Relaxed structures: TaTiSi2

Biaxial strain was applied to TaTiSi2 in the (010) plane. Positive strain is tensile. Indices refer to the conventional cell of the ordered crystal (Cmmm). The atoms and the rest of the lattice relaxed, so that the only stress is the imposed one.

TaTiSi2 (Cmmm), -0.8% biaxial strain in the (010) plane, relaxed in LDA:
{"group": "Cmmm", "cell": {"a": 3.482, "b": 4.481, "c": 7.385}, "sites": [["Si", "4l", 0, 0.5, 0.2424], ["Ta", "2d", 0, 0, 0.5], ["Ti", "2a", 0, 0, 0]]}

TaTiSi2 (Cmmm), +0.8% biaxial strain in the (010) plane, relaxed in LDA:
{"group": "Cmmm", "cell": {"a": 3.538, "b": 4.423, "c": 7.504}, "sites": [["Si", "4l", 0, 0.5, 0.2431], ["Ta", "2d", 0, 0, 0.5], ["Ti", "2a", 0, 0, 0]]}

TaTiSi2 (Cmmm), +1.6% biaxial strain in the (010) plane, relaxed in LDA:
{"group": "Cmmm", "cell": {"a": 3.566, "b": 4.39, "c": 7.564}, "sites": [["Si", "4l", 0, 0.5, 0.2434], ["Ta", "2d", 0, 0, 0.5], ["Ti", "2a", 0, 0, 0]]}

TaTiSi2 (Cmmm), +1.6% biaxial strain in the (010) plane, other dimensions held, relaxed in LDA:
{"group": "Cmmm", "cell": {"a": 3.566, "b": 4.452, "c": 7.564}, "sites": [["Si", "4l", 0, 0.5, 0.2437], ["Ta", "2d", 0, 0, 0.5], ["Ti", "2a", 0, 0, 0]]}
